Monoclinic Cd4ZnSe2S2Te from first principles

Cd4ZnSe2S2Te was modelled from Cd4HgS4Te (Imm2; itself made from Cd5S4Te by substitution) by replacing Hg by Zn, then replacing 50% of the S by Se in an ordered pattern.

r2SCAN: meta-GGA DFT (VASP), gave the structure
HSE06: hybrid DFT (VASP), at the r2SCAN geometry

Computing times, on virtual CPUs of a shared Intel Xeon server
Method | k-points | One run
r2SCAN (VASP) | 3×3×3 | not given
r2SCAN (GPAW) | 3×3×3 | 47 min on 8 CPUs
SCAN0 (VASP) | 2×2×2 | not given
HSE06 (VASP) | 2×2×2 | not given
One run is the wall time to compute the 20-atom cell from scratch, at fixed geometry with those k-points, plus any analysis of its bands, orbitals and charges, which differs between methods.

Spin-orbit coupling is left out of the properties listed below, though the crystal holds Te. The formation energy's elemental references include the S8 molecule.

Band gap (eV): r2SCAN gives 0.92, HSE06 gives 1.36
Formation energy (eV/atom): r2SCAN gives −0.723
Volume per atom (Å³): r2SCAN gives 27.28
Harmonic-mean electron mass (m_e): r2SCAN gives 0.113

In r2SCAN the gap is direct in this ordered cell. SCAN0 typically makes a semiconductor's gap 0.7 eV too wide. The hybrid SCAN0 in the program VASP disagrees on the band gap, giving 2.13 eV. Local-orbital PBEsol in the program GPAW disagrees on the band gap, giving 0.40 eV. GLLB-SC in the program GPAW has no result, as it didn't converge within the allowed steps.

At 0 K, the machine-learned potential SevenNet-0 finds no imaginary vibration in a supercell of 80 atoms.

data_Cd4ZnSe2S2Te
_symmetry_space_group_name_H-M 'C2'
_symmetry_Int_Tables_number 5
_cell_length_a 6.023
_cell_length_b 30.092
_cell_length_c 6.021
_cell_angle_alpha 90
_cell_angle_beta 90.32
_cell_angle_gamma 90
loop_
_atom_site_label
_atom_site_fract_x
_atom_site_fract_y
_atom_site_fract_z
Se1 0 0.6146 0.5
Se2 0 0.1162 0
S1 0 0.1964 0.5
S2 0 0.6958 0
Se3 0 0.7934 0.5
S3 0 0.2932 0
S4 0 0.3925 0.5
Se4 0 0.8934 0
Cd1 0.2439 0.4428 0.2608
Cd2 0.2487 0.0625 0.2454
Cd3 0.2448 0.2433 0.2424
Cd4 0.2376 0.3428 0.7515
Te1 0 0.0035 0.5
Te2 0 0.5024 0
Zn1 0.252 0.158 0.7469